Relaxed structures: BaRuO3

In BaRuO3, a fraction x of the Ba atoms was replaced by Sr. Every composition used one cell of 15 atoms with 3 of these sites, and the atoms and the lattice relaxed.

Ba2SrRu3O9 (R-3m), relaxed in PBEsol (VASP):
{"group": "R-3m", "cell": {"a": 5.637, "c": 21.486}, "sites": [["Ba", "6c", 0, 0, 0.2186], ["O", "9e", 0, 0.5, 0], ["O", "18h", 0.016, 0.508, 0.2259], ["Ru", "3b", 0, 0, 0.5], ["Ru", "6c", 0, 0, 0.3829], ["Sr", "3a", 0, 0, 0]]}

BaSr2Ru3O9 (R3m), unstable to distortion according to a learned potential, relaxed in PBEsol (VASP):
{"group": "R3m", "cell": {"a": 5.585, "c": 21.491}, "sites": [["Ba", "3a", 0, 0, 0.7812], ["O", "9b", 0.0046, 0.5023, 0.9992], ["O", "9b", 0.0092, 0.5046, 0.2268], ["O", "9b", 0.1748, 0.3496, 0.1097], ["Ru", "3a", 0, 0, 0.3842], ["Ru", "3a", 0, 0, 0.5015], ["Ru", "3a", 0, 0, 0.6175], ["Sr", "3a", 0, 0, 0.2194], ["Sr", "3a", 0, 0, 0.9891]]}

SrRuO3 (R-3m), unstable to distortion according to a learned potential, relaxed in PBEsol (VASP):
{"group": "R-3m", "cell": {"a": 5.521, "c": 21.43}, "sites": [["O", "9e", 0, 0.5, 0], ["O", "18h", 0.0079, 0.5039, 0.2249], ["Ru", "3b", 0, 0, 0.5], ["Ru", "6c", 0, 0, 0.3837], ["Sr", "3a", 0, 0, 0], ["Sr", "6c", 0, 0, 0.2173]]}
